Trigonal K3WO3F3 from first principles

The starting structure is a calculated one, made by putting other elements into a structure from the Materials Project or the Crystallography Open Database and relaxing it with the learned potential PET-OMat.

Our DFT code relaxed the cell in r2SCAN, with our DFT code's soft PAW datasets, plane waves to 500 eV, Gaussian smearing of 0.02 eV. That geometry also served for the hybrid HSE06 (our DFT code) and Hartree-Fock+SOC (our DFT code). A copy was also relaxed with PBEsol (our DFT code).

Computing times, on virtual CPUs of a shared AMD EPYC server
Method | k-points | One run
r2SCAN (our DFT code) | 5×5×5 | 49 s on 1 CPU
PBEsol (our DFT code) | 5×5×5 | 38 s on 1 CPU
r2SCAN+D3(BJ) (our DFT code) | 5×5×5 | 22 s on 1 CPU
MGGAC (VASP) | 5×5×5 | not given
HSE06 (our DFT code) | 3×3×3 | 49 s on 1 CPU
Hartree-Fock+SOC (our DFT code) | 3×3×3 | 8.2 min on 2 CPUs
HSE06+BSE (VASP) | 4×4×4 | not given
One run is the wall time to compute the 10-atom cell from scratch, at fixed geometry with those k-points, plus any analysis of its bands, orbitals and charges, which differs between methods. The time of a method with +BSE in its name includes its semilocal bands and screening, but not the run whose gap it borrows.

Hartree-Fock is exact exchange with no correlation, and so no screening. Hartree-Fock typically makes a semiconductor's gap 5.9 eV too wide.

The crystal is trigonal (R3). Its primitive cell in POSCAR format:
K3WO3F3
1.0
3.115 1.7984 5.0846
-3.115 1.7984 5.0846
0 -3.5969 5.0846
O F K W
3 3 3 1
Direct
0.9939 0.1429 0.4931
0.1429 0.4931 0.9939
0.4931 0.9939 0.1429
0.409 0.0952 0.5657
0.0952 0.5657 0.409
0.5657 0.409 0.0952
0.0075 0.0075 0.0075
0.7714 0.7714 0.7714
0.5056 0.5056 0.5056
0.2608 0.2608 0.2608

K has 3 F at 2.56 to 2.72 and 3 O at 2.66 to 2.91 Å; W has 3 F at 2.09 and 3 O at 1.77 Å.

Property | Method and value
Band gap (eV) | r2SCAN gives 5.05, HSE06 gives 6.21, PBEsol gives 4.60, Hartree-Fock+SOC gives 14.48
Formation energy (eV/atom) | r2SCAN gives −2.759, PBEsol gives −2.576
Volume per atom (Å³) | r2SCAN gives 17.09, PBEsol gives 17.09
Mean static permittivity | r2SCAN gives 6.7, PBEsol gives 7.0
Bulk modulus (GPa) | PBEsol gives 35
Harmonic-mean electron mass (m_e) | r2SCAN gives 2.808, PBEsol gives 2.664

In r2SCAN the gap is direct; the valence edge is mainly O p; the conduction edge is mainly W d. Excitons were added by the Bethe-Salpeter equation (HSE06+BSE, in VASP), on PBEsol bands moved rigidly to the gap of HSE06. In tests, such excitons' binding energies lay up to 35% above those of published calculations. The ions are held still. In a polar crystal their screening weakens the real binding, at times severalfold if it is well under 1 eV. The equation's k-mesh and limited bands can put its refractive index 5% off, or 10% near the absorption edge. HSE06's gap is often 1 to 3 eV too narrow in a wide-gap crystal, and about 1 eV in a thin film, which puts the excitons too low by as much, and an index up to 15% too high. In HSE06+BSE, the lowest direct exciton's binding energy is 3.42 eV, the lowest bright exciton's energy is 4.24 eV and the mean refractive index at 589 nm is 1.67. The binding energy counts from the smallest direct gap, and that exciton is dark or weak.

At 0 K, r2SCAN finds no imaginary vibration at the zone centre.